Relaxed structures: Fe2AlSi

In Fe2AlSi, one Fe atom in 16 was replaced by Mn, Co or Cu. All runs used one cell of 32 atoms, in which the atoms and the lattice relaxed.

Mn substituting for Fe in Fe2AlSi (P4/mmm), 1 in 16, spin-polarized, relaxed in r2SCAN (doubtful):
{"group": "I4mm", "cell": {"a": 7.885, "c": 11.205}, "sites": [["Al", "8d", 0, 0.2494, 0.5007], ["Al", "8d", 0, 0.2546, 0.9965], ["Fe", "2a", 0, 0, 0.3566], ["Fe", "2a", 0, 0, 0.6327], ["Fe", "2a", 0, 0, 0.8676], ["Fe", "4b", 0, 0.5, 0.1318], ["Fe", "4b", 0, 0.5, 0.3693], ["Fe", "8c", 0.2459, 0.2459, 0.133], ["Fe", "8c", 0.2497, 0.2497, 0.3671], ["Mn", "2a", 0, 0, 0.1366], ["Si", "8d", 0, 0.2504, 0.7498], ["Si", "8d", 0, 0.2637, 0.254]]}

Mn substituting for Fe in Fe2AlSi (P4/mmm), 1 in 16, spin-polarized, relaxed in PBEsol:
{"group": "I4mm", "cell": {"a": 7.87, "c": 11.193}, "sites": [["Al", "8d", 0, 0.2492, 0.5005], ["Al", "8d", 0, 0.2521, 0.9978], ["Fe", "2a", 0, 0, 0.3598], ["Fe", "2a", 0, 0, 0.6329], ["Fe", "2a", 0, 0, 0.8674], ["Fe", "4b", 0, 0.5, 0.132], ["Fe", "4b", 0, 0.5, 0.3685], ["Fe", "8c", 0.247, 0.247, 0.133], ["Fe", "8c", 0.2497, 0.2497, 0.3669], ["Mn", "2a", 0, 0, 0.137], ["Si", "8d", 0, 0.2498, 0.7498], ["Si", "8d", 0, 0.2591, 0.2524]]}

Co substituting for Fe in Fe2AlSi (P4/mmm), 1 in 16, relaxed in r2SCAN:
{"group": "I4mm", "cell": {"a": 7.853, "c": 11.158}, "sites": [["Al", "8d", 0, 0.2495, 0.5001], ["Al", "8d", 0, 0.2511, 0.9994], ["Co", "2a", 0, 0, 0.1316], ["Fe", "2a", 0, 0, 0.365], ["Fe", "2a", 0, 0, 0.6328], ["Fe", "2a", 0, 0, 0.8678], ["Fe", "4b", 0, 0.5, 0.1328], ["Fe", "4b", 0, 0.5, 0.3676], ["Fe", "8c", 0.2488, 0.2488, 0.1328], ["Fe", "8c", 0.25, 0.25, 0.8672], ["Si", "8d", 0, 0.2497, 0.7499], ["Si", "8d", 0, 0.2522, 0.251]]}

Co substituting for Fe in Fe2AlSi (P4/mmm), 1 in 16, relaxed in PBEsol:
{"group": "I4mm", "cell": {"a": 7.852, "c": 11.164}, "sites": [["Al", "8d", 0, 0.2495, 0.5001], ["Al", "8d", 0, 0.2509, 0.9995], ["Co", "2a", 0, 0, 0.1316], ["Fe", "2a", 0, 0, 0.3653], ["Fe", "2a", 0, 0, 0.6331], ["Fe", "2a", 0, 0, 0.8675], ["Fe", "4b", 0, 0.5, 0.133], ["Fe", "4b", 0, 0.5, 0.3674], ["Fe", "8c", 0.2491, 0.2491, 0.133], ["Fe", "8c", 0.25, 0.25, 0.3671], ["Si", "8d", 0, 0.2498, 0.7499], ["Si", "8d", 0, 0.2516, 0.2508]]}

Cu substituting for Fe in Fe2AlSi (P4/mmm), 1 in 16, relaxed in r2SCAN:
{"group": "I4mm", "cell": {"a": 7.873, "c": 11.193}, "sites": [["Al", "8d", 0, 0.2485, 0.5004], ["Al", "8d", 0, 0.2563, 0.9963], ["Cu", "2a", 0, 0, 0.1275], ["Fe", "2a", 0, 0, 0.3594], ["Fe", "2a", 0, 0, 0.6332], ["Fe", "2a", 0, 0, 0.8676], ["Fe", "4b", 0, 0.5, 0.1323], ["Fe", "4b", 0, 0.5, 0.3694], ["Fe", "8c", 0.2468, 0.2468, 0.133], ["Fe", "8c", 0.25, 0.25, 0.3674], ["Si", "8d", 0, 0.2507, 0.7501], ["Si", "8d", 0, 0.2618, 0.2551]]}

Cu substituting for Fe in Fe2AlSi (P4/mmm), 1 in 16, relaxed in PBEsol:
{"group": "I4mm", "cell": {"a": 7.872, "c": 11.198}, "sites": [["Al", "8d", 0, 0.2483, 0.5005], ["Al", "8d", 0, 0.2557, 0.9967], ["Cu", "2a", 0, 0, 0.1275], ["Fe", "2a", 0, 0, 0.3599], ["Fe", "2a", 0, 0, 0.6335], ["Fe", "2a", 0, 0, 0.8675], ["Fe", "4b", 0, 0.5, 0.1325], ["Fe", "4b", 0, 0.5, 0.369], ["Fe", "8c", 0.2472, 0.2472, 0.1332], ["Fe", "8c", 0.2499, 0.2499, 0.3673], ["Si", "8d", 0, 0.2502, 0.75], ["Si", "8d", 0, 0.2601, 0.2545]]}
